Relaxed structures: InSe

In InSe, every Se atom was replaced by S or Te. Each began in the structure of InSe, and the atoms and the lattice relaxed within its symmetry.

InSe (P-6m2), relaxed in PBEsol+D3(BJ) (GPAW):
{"group": "P-6m2", "cell": {"a": 3.952, "c": 16.086}, "sites": [["In", "2g", 0, 0, 0.4149], ["In", "2h", "1/3", "2/3", 0.0851], ["Se", "2h", "1/3", "2/3", 0.3347], ["Se", "2i", "2/3", "1/3", 0.1654]]}

InS (P-6m2), relaxed in PBEsol+D3(BJ) (GPAW):
{"group": "P-6m2", "cell": {"a": 3.805, "c": 15.582}, "sites": [["In", "2g", 0, 0, 0.4119], ["In", "2h", "1/3", "2/3", 0.0881], ["S", "2h", "1/3", "2/3", 0.3355], ["S", "2i", "2/3", "1/3", 0.1646]]}

InS (P-6m2), relaxed in r2SCAN+rVV10 (VASP):
{"group": "P-6m2", "cell": {"a": 3.87, "c": 16.227}, "sites": [["In", "2g", 0, 0, 0.414], ["In", "2h", "1/3", "2/3", 0.086], ["S", "2h", "1/3", "2/3", 0.3418], ["S", "2i", "2/3", "1/3", 0.1582]]}

InS (P-6m2), relaxed in LDA (CP2K):
{"group": "P-6m2", "cell": {"a": 3.823, "c": 15.783}, "sites": [["In", "2g", 0, 0, 0.4128], ["In", "2h", "1/3", "2/3", 0.0872], ["S", "2h", "1/3", "2/3", 0.3379], ["S", "2i", "2/3", "1/3", 0.1621]]}

InTe (P-6m2), relaxed in PBEsol+D3(BJ) (GPAW):
{"group": "P-6m2", "cell": {"a": 4.227, "c": 16.812}, "sites": [["In", "2g", 0, 0, 0.4188], ["In", "2h", "1/3", "2/3", 0.0812], ["Te", "2h", "1/3", "2/3", 0.3359], ["Te", "2i", "2/3", "1/3", 0.1646]]}

InTe (P-6m2), relaxed in r2SCAN+rVV10 (VASP):
{"group": "P-6m2", "cell": {"a": 4.317, "c": 17.815}, "sites": [["In", "2g", 0, 0, 0.4219], ["In", "2h", "1/3", "2/3", 0.0781], ["Te", "2h", "1/3", "2/3", 0.3444], ["Te", "2i", "2/3", "1/3", 0.1557]]}

InTe (P-6m2), relaxed in LDA (CP2K):
{"group": "P-6m2", "cell": {"a": 4.276, "c": 17.311}, "sites": [["In", "2g", 0, 0, 0.4207], ["In", "2h", "1/3", "2/3", 0.0793], ["Te", "2h", "1/3", "2/3", 0.3412], ["Te", "2i", "2/3", "1/3", 0.159]]}

InS (P-6m2), held on the lattice of InSe, relaxed in PBEsol+D3(BJ) (GPAW):
{"group": "P-6m2", "cell": {"a": 3.952, "c": 16.082}, "sites": [["In", "2g", 0, 0, 0.4135], ["In", "2h", "1/3", "2/3", 0.0865], ["S", "2h", "1/3", "2/3", 0.3437], ["S", "2i", "2/3", "1/3", 0.1562]]}

InS (P-6m2), held on the lattice of InSe, relaxed in r2SCAN+rVV10 (VASP):
{"group": "P-6m2", "cell": {"a": 4.023, "c": 16.859}, "sites": [["In", "2g", 0, 0, 0.4164], ["In", "2h", "1/3", "2/3", 0.0836], ["S", "2h", "1/3", "2/3", 0.3515], ["S", "2i", "2/3", "1/3", 0.1485]]}

InS (P-6m2), held on the lattice of InSe, relaxed in LDA (CP2K):
{"group": "P-6m2", "cell": {"a": 3.983, "c": 16.427}, "sites": [["In", "2g", 0, 0, 0.4153], ["In", "2h", "1/3", "2/3", 0.0847], ["S", "2h", "1/3", "2/3", 0.3483], ["S", "2i", "2/3", "1/3", 0.1516]]}
